Relaxed structures: NaNbO3

The crystal structure of NaNbO3 was changed from R3c to P4/mbm, R-3, Cmcm or Pm-3m. The composition was held, and the atoms and the lattice relaxed within each structure's symmetry.

NaNbO3 (P4/mbm), unstable to distortion according to a learned potential, relaxed in PBE (Quantum ESPRESSO):
{"group": "P4/mbm", "cell": {"a": 5.542, "c": 3.986}, "sites": [["Na", "2c", 0, 0.5, 0.5], ["Nb", "2a", 0, 0, 0], ["O", "2b", 0, 0, 0.5], ["O", "4g", 0.2024, 0.2976, 0]]}

NaNbO3 (R-3), relaxed in PBE (Quantum ESPRESSO):
{"group": "R-3", "cell": {"a": 5.387, "c": 15.914}, "sites": [["Na", "6c", 0, 0, 0.3584], ["Nb", "6c", 0, 0, 0.1488], ["O", "18f", 0.0096, 0.6116, 0.4288]]}

NaNbO3 (Cmcm), unstable to distortion according to a learned potential, relaxed in PBE (Quantum ESPRESSO):
{"group": "Cmcm", "cell": {"a": 7.814, "b": 7.89, "c": 7.891}, "sites": [["Na", "4c", 0, 0.0035, 0.75], ["Na", "4c", 0, 0.4902, 0.25], ["Nb", "8d", 0.25, 0.25, 0], ["O", "8e", 0.2113, 0, 0], ["O", "8f", 0, 0.2872, 0.537], ["O", "8g", 0.2123, 0.2556, 0.25]]}
